Relaxed structures: Cu2CdGeSe4

In Cu2CdGeSe4, every Cd atom was replaced by Mg or Ca. Each began in the structure of Cu2CdGeSe4, and the atoms and the lattice relaxed within its symmetry.

Cu2CdGeSe4 (I-42m), relaxed in OFR2 (VASP):
{"group": "I-42m", "cell": {"a": 5.743, "c": 11.022}, "sites": [["Cd", "2a", 0, 0, 0], ["Cu", "4d", 0, 0.5, 0.25], ["Ge", "2b", 0, 0, 0.5], ["Se", "8i", 0.2318, 0.2318, 0.6365]]}

Cu2CdGeSe4 (I-42m), relaxed in B3PW91 (VASP):
{"group": "I-42m", "cell": {"a": 5.806, "c": 11.184}, "sites": [["Cd", "2a", 0, 0, 0], ["Cu", "4d", 0, 0.5, 0.25], ["Ge", "2b", 0, 0, 0.5], ["Se", "8i", 0.2292, 0.2292, 0.6329]]}

Cu2CdGeSe4 (I-42m), relaxed in LDA (SIESTA):
{"group": "I-42m", "cell": {"a": 5.724, "c": 10.882}, "sites": [["Cd", "2a", 0, 0, 0], ["Cu", "4d", 0, 0.5, 0.25], ["Ge", "2b", 0, 0, 0.5], ["Se", "8i", 0.2354, 0.2354, 0.638]]}

Cu2MgGeSe4 (I-42m), relaxed in OFR2 (VASP):
{"group": "I-42m", "cell": {"a": 5.687, "c": 10.994}, "sites": [["Cu", "4d", 0, 0.5, 0.25], ["Ge", "2b", 0, 0, 0.5], ["Mg", "2a", 0, 0, 0], ["Se", "8i", 0.237, 0.237, 0.6332]]}

Cu2MgGeSe4 (I-42m), relaxed in B3PW91 (VASP):
{"group": "I-42m", "cell": {"a": 5.747, "c": 11.144}, "sites": [["Cu", "4d", 0, 0.5, 0.25], ["Ge", "2b", 0, 0, 0.5], ["Mg", "2a", 0, 0, 0], ["Se", "8i", 0.2345, 0.2345, 0.6299]]}

Cu2MgGeSe4 (I-42m), relaxed in LDA (SIESTA):
{"group": "I-42m", "cell": {"a": 5.708, "c": 10.836}, "sites": [["Cu", "4d", 0, 0.5, 0.25], ["Ge", "2b", 0, 0, 0.5], ["Mg", "2a", 0, 0, 0], ["Se", "8i", 0.238, 0.238, 0.6358]]}

Cu2CaGeSe4 (I-42m), relaxed in OFR2 (VASP):
{"group": "I-42m", "cell": {"a": 6.107, "c": 10.071}, "sites": [["Ca", "2a", 0, 0, 0], ["Cu", "4d", 0, 0.5, 0.25], ["Ge", "2b", 0, 0, 0.5], ["Se", "8i", 0.2181, 0.2181, 0.6441]]}

Cu2CaGeSe4 (I-42m), relaxed in B3PW91 (VASP):
{"group": "I-42m", "cell": {"a": 6.173, "c": 10.311}, "sites": [["Ca", "2a", 0, 0, 0], ["Cu", "4d", 0, 0.5, 0.25], ["Ge", "2b", 0, 0, 0.5], ["Se", "8i", 0.2159, 0.2159, 0.64]]}

Cu2CaGeSe4 (I-42m), relaxed in LDA (SIESTA):
{"group": "I-42m", "cell": {"a": 6.075, "c": 9.983}, "sites": [["Ca", "2a", 0, 0, 0], ["Cu", "4d", 0, 0.5, 0.25], ["Ge", "2b", 0, 0, 0.5], ["Se", "8i", 0.2211, 0.2211, 0.6456]]}

Cu2MgGeSe4 (I-42m), held on the lattice of Cu2CdGeSe4, relaxed in r2SCAN (our DFT code):
{"group": "I-42m", "cell": {"a": 5.774, "c": 11.083}, "sites": [["Cu", "4d", 0, 0.5, 0.25], ["Ge", "2b", 0, 0, 0.5], ["Mg", "2a", 0, 0, 0], ["Se", "8i", 0.2351, 0.2351, 0.6323]]}

Cu2MgGeSe4 (I-42m), held on the lattice of Cu2CdGeSe4, relaxed in PBEsol (our DFT code):
{"group": "I-42m", "cell": {"a": 5.731, "c": 11.021}, "sites": [["Cu", "4d", 0, 0.5, 0.25], ["Ge", "2b", 0, 0, 0.5], ["Mg", "2a", 0, 0, 0], ["Se", "8i", 0.2359, 0.2359, 0.6347]]}

Cu2MgGeSe4 (I-42m), held on the lattice of Cu2CdGeSe4, relaxed in OFR2 (VASP):
{"group": "I-42m", "cell": {"a": 5.743, "c": 11.023}, "sites": [["Cu", "4d", 0, 0.5, 0.25], ["Ge", "2b", 0, 0, 0.5], ["Mg", "2a", 0, 0, 0], ["Se", "8i", 0.2365, 0.2365, 0.6333]]}

Cu2MgGeSe4 (I-42m), held on the lattice of Cu2CdGeSe4, relaxed in B3PW91 (VASP):
{"group": "I-42m", "cell": {"a": 5.806, "c": 11.186}, "sites": [["Cu", "4d", 0, 0.5, 0.25], ["Ge", "2b", 0, 0, 0.5], ["Mg", "2a", 0, 0, 0], ["Se", "8i", 0.2337, 0.2337, 0.6297]]}

Cu2MgGeSe4 (I-42m), held on the lattice of Cu2CdGeSe4, relaxed in HSE06 (VASP):
{"group": "I-42m", "cell": {"a": 5.794, "c": 11.158}, "sites": [["Cu", "4d", 0, 0.5, 0.25], ["Ge", "2b", 0, 0, 0.5], ["Mg", "2a", 0, 0, 0], ["Se", "8i", 0.2333, 0.2333, 0.6294]]}

Cu2MgGeSe4 (I-42m), held on the lattice of Cu2CdGeSe4, relaxed in LDA (SIESTA):
{"group": "I-42m", "cell": {"a": 5.723, "c": 10.884}, "sites": [["Cu", "4d", 0, 0.5, 0.25], ["Ge", "2b", 0, 0, 0.5], ["Mg", "2a", 0, 0, 0], ["Se", "8i", 0.2379, 0.2379, 0.6359]]}
